Relaxed structures: SrNiSn2Ge

One point defect at a time was put into SrNiSn2Ge: Ge vacancy; Ni-on-Ge antisite; Sr vacancy. The perfect cell has 25 atoms. Its lattice was held, and the atoms relaxed.

A neutral Ge vacancy in SrNiSn2Ge (I4mm), 25-atom cell, relaxed in r2SCAN:
{"group": "I4", "cell": {"a": 10.333, "c": 10.581}, "sites": [["Ge", "8c", 0.1029, 0.6989, 0.9247], ["Ni", "2a", 0, 0, 0.6689], ["Ni", "8c", 0.0981, 0.701, 0.1425], ["Sn", "4b", 0, 0.5, 0.2478], ["Sn", "8c", 0.0996, 0.1983, 0.2551], ["Sn", "8c", 0.1032, 0.2022, 0.7487], ["Sr", "2a", 0, 0, 0.9982], ["Sr", "8c", 0.1025, 0.6976, 0.497]]}

A neutral Ge vacancy in SrNiSn2Ge (I4mm), 25-atom cell, relaxed in PBEsol:
{"group": "I4", "cell": {"a": 10.265, "c": 10.48}, "sites": [["Ge", "8c", 0.1028, 0.6993, 0.9247], ["Ni", "2a", 0, 0, 0.6615], ["Ni", "8c", 0.0978, 0.7016, 0.1431], ["Sn", "4b", 0, 0.5, 0.2482], ["Sn", "8c", 0.0991, 0.1969, 0.2564], ["Sn", "8c", 0.1026, 0.2015, 0.7479], ["Sr", "2a", 0, 0, 0.9985], ["Sr", "8c", 0.103, 0.6969, 0.4975]]}

A neutral Ni-on-Ge antisite in SrNiSn2Ge (I4mm), 25-atom cell, relaxed in r2SCAN:
{"group": "I4", "cell": {"a": 10.333, "c": 10.581}, "sites": [["Ge", "8c", 0.1008, 0.7002, 0.9279], ["Ni", "2a", 0, 0, 0.3864], ["Ni", "2a", 0, 0, 0.6393], ["Ni", "8c", 0.0988, 0.7001, 0.1462], ["Sn", "4b", 0, 0.5, 0.2532], ["Sn", "8c", 0.0982, 0.195, 0.2584], ["Sn", "8c", 0.0993, 0.1993, 0.7489], ["Sr", "2a", 0, 0, 0.0022], ["Sr", "8c", 0.1029, 0.6996, 0.5004]]}

A neutral Ni-on-Ge antisite in SrNiSn2Ge (I4mm), 25-atom cell, relaxed in PBEsol:
{"group": "I4", "cell": {"a": 10.265, "c": 10.48}, "sites": [["Ge", "8c", 0.1007, 0.7005, 0.9278], ["Ni", "2a", 0, 0, 0.39], ["Ni", "2a", 0, 0, 0.6343], ["Ni", "8c", 0.0988, 0.7007, 0.1466], ["Sn", "4b", 0, 0.5, 0.2529], ["Sn", "8c", 0.0982, 0.195, 0.2592], ["Sn", "8c", 0.099, 0.1987, 0.7481], ["Sr", "2a", 0, 0, 0.0028], ["Sr", "8c", 0.1031, 0.6993, 0.5004]]}

A neutral Sr vacancy in SrNiSn2Ge (I4mm), 25-atom cell, relaxed in r2SCAN:
{"group": "I4", "cell": {"a": 10.333, "c": 10.581}, "sites": [["Ge", "2a", 0, 0, 0.4203], ["Ge", "8c", 0.0982, 0.7065, 0.9309], ["Ni", "2a", 0, 0, 0.6407], ["Ni", "8c", 0.1052, 0.6945, 0.1467], ["Sn", "4b", 0, 0.5, 0.2541], ["Sn", "8c", 0.0971, 0.1971, 0.2387], ["Sn", "8c", 0.0976, 0.1955, 0.7607], ["Sr", "8c", 0.0962, 0.7042, 0.4967]]}

A neutral Sr vacancy in SrNiSn2Ge (I4mm), 25-atom cell, relaxed in PBEsol:
{"group": "I4", "cell": {"a": 10.265, "c": 10.48}, "sites": [["Ge", "2a", 0, 0, 0.4196], ["Ge", "8c", 0.0992, 0.7056, 0.9304], ["Ni", "2a", 0, 0, 0.6403], ["Ni", "8c", 0.1054, 0.694, 0.1469], ["Sn", "4b", 0, 0.5, 0.2547], ["Sn", "8c", 0.0975, 0.198, 0.2391], ["Sn", "8c", 0.0976, 0.1956, 0.7604], ["Sr", "8c", 0.0962, 0.7043, 0.497]]}
